Monoclinic Cd2SnO4 from first principles

Cd2SnO4 was built from Cd2SnO4 (Pbam) by relaxing it anew from a structure of space group C2/m.

How was it computed?
The geometry is from r2SCAN (our DFT code, 500 eV cutoff) under symmetry constraints. Single-point runs followed with the hybrid HSE06 (VASP).

Computing times, on virtual CPUs of a shared AMD EPYC server
Method | k-points | One run
r2SCAN (our DFT code) | 8×5×8 | 29 s on 1 CPU
r2SCAN+D3(BJ)-ATM (our DFT code) | 8×5×8 | 28 s on 1 CPU
SCAN+rVV10 (VASP) | 8×5×8 | not given
HISS (our DFT code) | 5×3×5 | 58 s on 1 CPU
HSE06 (VASP) | 5×3×5 | not given
One run is the wall time to compute the 7-atom cell from scratch, at fixed geometry with those k-points, plus any analysis of its bands, orbitals and charges, which differs between methods. Semilocal runs correct the energies, forces and stresses of HISS (our DFT code) and HSE06 (VASP) for a coarse k-mesh, and a single run's time leaves them out.

For the thermal conductivity, force constants were fitted to randomly displaced supercells, with k-meshes of their own, for the phonons' Boltzmann equation with three-phonon, four-phonon and isotope scattering. The crystal is perfect, ordered and at its 0 K volume, and conduction and scattering by electrons are left out. With r2SCAN or PBEsol, half of about 90 measured crystals came within a fifth and nine in ten within a factor of 2, not counting the softest and most anharmonic, for which no value is given. Heat that tunnels between modes is added, by Wigner's formula. Where vibrations are sensitive to thermal motion, as here, PBEsol has typically come out a sixth too low. A learned potential lacks long-range dipole forces, and is typically 10 to 25% from DFT. The HSE06 k-mesh is coarse, which can put its gap about 0.05 eV off.

Where are the atoms?
The crystal is monoclinic (C2/m). Its primitive cell in POSCAR format:
Cd2SnO4
1.0
0 3.2684 0
-2.4037 0 5.2013
5.5254 -1.6342 -0.0653
O Cd Sn
4 2 1
Direct
0.121 0.3821 0.2419
0.879 0.6179 0.7581
0.3825 0.0287 0.7649
0.6175 0.9713 0.2351
0.32 0.336 0.64
0.68 0.664 0.36
0 0 0

What does the calculation predict?
Method | Band gap (eV) | Formation energy (eV/atom) | Volume per atom (Å³) | Mean lattice thermal conductivity at 300 K (W/(m K))
r2SCAN | 1.03 | −1.463 | 13.35 | 6.01
HSE06 | 1.96 | n/a | n/a | n/a

In r2SCAN the gap is indirect; the valence edge is mainly O p. The hybrid HISS in our DFT code disagrees on the band gap, giving 2.89 eV.

What has been measured?
A sample of this composition has been made, with a cell that fits Fd-3m (Powder Diffraction 5, 36, 1990).

What is known of its stability?
At 0 K, r2SCAN finds no imaginary vibration at the zone centre. In r2SCAN another structure, of space group Pbam, lies 87 meV/atom lower.